Relaxed structures: MgYScPt2

Biaxial strain was applied to MgYScPt2 in the (001) plane. Positive strain is tensile. The atoms and the rest of the lattice relaxed, so that the only stress is the imposed one.

MgYScPt2 (I-4m2), relaxed in PBEsol (our DFT code):
{"group": "I-4m2", "cell": {"a": 4.084, "c": 12.163}, "sites": [["Mg", "2d", 0, 0.5, 0.75], ["Pt", "4e", 0, 0, 0.3918], ["Sc", "2c", 0, 0.5, 0.25], ["Y", "2a", 0, 0, 0]]}

MgYScPt2 (I-4m2), relaxed in TM (VASP):
{"group": "I-4m2", "cell": {"a": 4.092, "c": 12.226}, "sites": [["Mg", "2d", 0, 0.5, 0.75], ["Pt", "4e", 0, 0, 0.3925], ["Sc", "2c", 0, 0.5, 0.25], ["Y", "2a", 0, 0, 0]]}

MgYScPt2 (I-4m2), relaxed in HSE06 (our DFT code):
{"group": "I-4m2", "cell": {"a": 4.124, "c": 12.247}, "sites": [["Mg", "2d", 0, 0.5, 0.75], ["Pt", "4e", 0, 0, 0.3909], ["Sc", "2c", 0, 0.5, 0.25], ["Y", "2a", 0, 0, 0]]}

MgYScPt2 (I-4m2), +0.5% biaxial strain in the (001) plane, relaxed in r2SCAN (our DFT code):
{"group": "I-4m2", "cell": {"a": 4.147, "c": 12.133}, "sites": [["Mg", "2d", 0, 0.5, 0.75], ["Pt", "4e", 0, 0, 0.3908], ["Sc", "2c", 0, 0.5, 0.25], ["Y", "2a", 0, 0, 0]]}

MgYScPt2 (I-4m2), +0.5% biaxial strain in the (001) plane, relaxed in PBEsol (our DFT code):
{"group": "I-4m2", "cell": {"a": 4.105, "c": 12.108}, "sites": [["Mg", "2d", 0, 0.5, 0.75], ["Pt", "4e", 0, 0, 0.3916], ["Sc", "2c", 0, 0.5, 0.25], ["Y", "2a", 0, 0, 0]]}

MgYScPt2 (I-4m2), +0.5% biaxial strain in the (001) plane, relaxed in TM (VASP):
{"group": "I-4m2", "cell": {"a": 4.113, "c": 12.17}, "sites": [["Mg", "2d", 0, 0.5, 0.75], ["Pt", "4e", 0, 0, 0.3923], ["Sc", "2c", 0, 0.5, 0.25], ["Y", "2a", 0, 0, 0]]}

MgYScPt2 (I-4m2), +0.5% biaxial strain in the (001) plane, relaxed in HSE06 (our DFT code):
{"group": "I-4m2", "cell": {"a": 4.145, "c": 12.192}, "sites": [["Mg", "2d", 0, 0.5, 0.75], ["Pt", "4e", 0, 0, 0.3906], ["Sc", "2c", 0, 0.5, 0.25], ["Y", "2a", 0, 0, 0]]}

MgYScPt2 (I-4m2), +1% biaxial strain in the (001) plane, relaxed in r2SCAN (our DFT code):
{"group": "I-4m2", "cell": {"a": 4.167, "c": 12.078}, "sites": [["Mg", "2d", 0, 0.5, 0.75], ["Pt", "4e", 0, 0, 0.3906], ["Sc", "2c", 0, 0.5, 0.25], ["Y", "2a", 0, 0, 0]]}

MgYScPt2 (I-4m2), +1% biaxial strain in the (001) plane, relaxed in PBEsol (our DFT code):
{"group": "I-4m2", "cell": {"a": 4.125, "c": 12.054}, "sites": [["Mg", "2d", 0, 0.5, 0.75], ["Pt", "4e", 0, 0, 0.3913], ["Sc", "2c", 0, 0.5, 0.25], ["Y", "2a", 0, 0, 0]]}

MgYScPt2 (I-4m2), +1% biaxial strain in the (001) plane, relaxed in HSE06 (our DFT code):
{"group": "I-4m2", "cell": {"a": 4.166, "c": 12.138}, "sites": [["Mg", "2d", 0, 0.5, 0.75], ["Pt", "4e", 0, 0, 0.3904], ["Sc", "2c", 0, 0.5, 0.25], ["Y", "2a", 0, 0, 0]]}

MgYScPt2 (I-4m2), +1.5% biaxial strain in the (001) plane, relaxed in r2SCAN (our DFT code):
{"group": "I-4m2", "cell": {"a": 4.188, "c": 12.022}, "sites": [["Mg", "2d", 0, 0.5, 0.75], ["Pt", "4e", 0, 0, 0.3903], ["Sc", "2c", 0, 0.5, 0.25], ["Y", "2a", 0, 0, 0]]}

MgYScPt2 (I-4m2), +1.5% biaxial strain in the (001) plane, relaxed in PBEsol (our DFT code):
{"group": "I-4m2", "cell": {"a": 4.145, "c": 11.999}, "sites": [["Mg", "2d", 0, 0.5, 0.75], ["Pt", "4e", 0, 0, 0.391], ["Sc", "2c", 0, 0.5, 0.25], ["Y", "2a", 0, 0, 0]]}

MgYScPt2 (I-4m2), +1.5% biaxial strain in the (001) plane, relaxed in TM (VASP):
{"group": "I-4m2", "cell": {"a": 4.154, "c": 12.057}, "sites": [["Mg", "2d", 0, 0.5, 0.75], ["Pt", "4e", 0, 0, 0.3917], ["Sc", "2c", 0, 0.5, 0.25], ["Y", "2a", 0, 0, 0]]}

MgYScPt2 (I-4m2), +1.5% biaxial strain in the (001) plane, relaxed in HSE06 (our DFT code):
{"group": "I-4m2", "cell": {"a": 4.186, "c": 12.086}, "sites": [["Mg", "2d", 0, 0.5, 0.75], ["Pt", "4e", 0, 0, 0.3902], ["Sc", "2c", 0, 0.5, 0.25], ["Y", "2a", 0, 0, 0]]}

MgYScPt2 (I-4m2), +1.5% biaxial strain in the (001) plane, other dimensions held, relaxed in r2SCAN (our DFT code):
{"group": "I-4m2", "cell": {"a": 4.188, "c": 12.187}, "sites": [["Mg", "2d", 0, 0.5, 0.75], ["Pt", "4e", 0, 0, 0.3907], ["Sc", "2c", 0, 0.5, 0.25], ["Y", "2a", 0, 0, 0]]}

MgYScPt2 (I-4m2), +1.5% biaxial strain in the (001) plane, other dimensions held, relaxed in PBEsol (our DFT code):
{"group": "I-4m2", "cell": {"a": 4.145, "c": 12.163}, "sites": [["Mg", "2d", 0, 0.5, 0.75], ["Pt", "4e", 0, 0, 0.3914], ["Sc", "2c", 0, 0.5, 0.25], ["Y", "2a", 0, 0, 0]]}

MgYScPt2 (I-4m2), +1.5% biaxial strain in the (001) plane, other dimensions held, relaxed in TM (VASP):
{"group": "I-4m2", "cell": {"a": 4.154, "c": 12.226}, "sites": [["Mg", "2d", 0, 0.5, 0.75], ["Pt", "4e", 0, 0, 0.3921], ["Sc", "2c", 0, 0.5, 0.25], ["Y", "2a", 0, 0, 0]]}

MgYScPt2 (I-4m2), +1.5% biaxial strain in the (001) plane, other dimensions held, relaxed in HSE06 (our DFT code):
{"group": "I-4m2", "cell": {"a": 4.186, "c": 12.246}, "sites": [["Mg", "2d", 0, 0.5, 0.75], ["Pt", "4e", 0, 0, 0.3904], ["Sc", "2c", 0, 0.5, 0.25], ["Y", "2a", 0, 0, 0]]}
